Relaxed structures: Nb

Films of Nb with (111) faces were cut to different thicknesses. Each has the bulk's composition, and bare surfaces. The in-plane lattice was held at the bulk's, and all atoms relaxed.

The (111) surface of Nb (Im-3m), 4.8 Å film, relaxed in PBE (GPAW):
5
Lattice="4.6708 0 0 -2.3354 4.045 0 0 0 16.8137" pbc="T T F"
Nb 2.335 1.348 6.741
Nb 0 2.697 7.558
Nb 0 0 8.407
Nb 2.335 1.348 9.256
Nb 0 2.697 10.072

The (111) surface of Nb (Im-3m), 6.7 Å film, relaxed in PBE (GPAW):
7
Lattice="4.6708 0 0 -2.3354 4.045 0 0 0 18.7205" pbc="T T F"
Nb 2.335 1.348 6.838
Nb 0 2.697 7.53
Nb 0 0 8.36
Nb 2.335 1.348 9.36
Nb 0 2.697 10.361
Nb 0 0 11.191
Nb 2.335 1.348 11.882

The (111) surface of Nb (Im-3m), 8.6 Å film, relaxed in PBE (GPAW):
9
Lattice="4.6708 0 0 -2.3354 4.045 0 0 0 20.6273" pbc="T T F"
Nb 2.335 1.348 6.826
Nb 0 2.697 7.559
Nb 0 0 8.338
Nb 2.335 1.348 9.421
Nb 0 2.697 10.314
Nb 0 0 11.206
Nb 2.335 1.348 12.289
Nb 0 2.697 13.068
Nb 0 0 13.801

The (111) surface of Nb (Im-3m), 10.5 Å film, relaxed in PBE (GPAW):
11
Lattice="4.6708 0 0 -2.3354 4.045 0 0 0 22.5342" pbc="T T F"
Nb 2.335 1.348 6.82
Nb 0 2.697 7.497
Nb 0 0 8.319
Nb 2.335 1.348 9.425
Nb 0 2.697 10.295
Nb 0 0 11.267
Nb 2.335 1.348 12.239
Nb 0 2.697 13.109
Nb 0 0 14.215
Nb 2.335 1.348 15.037
Nb 0 2.697 15.714
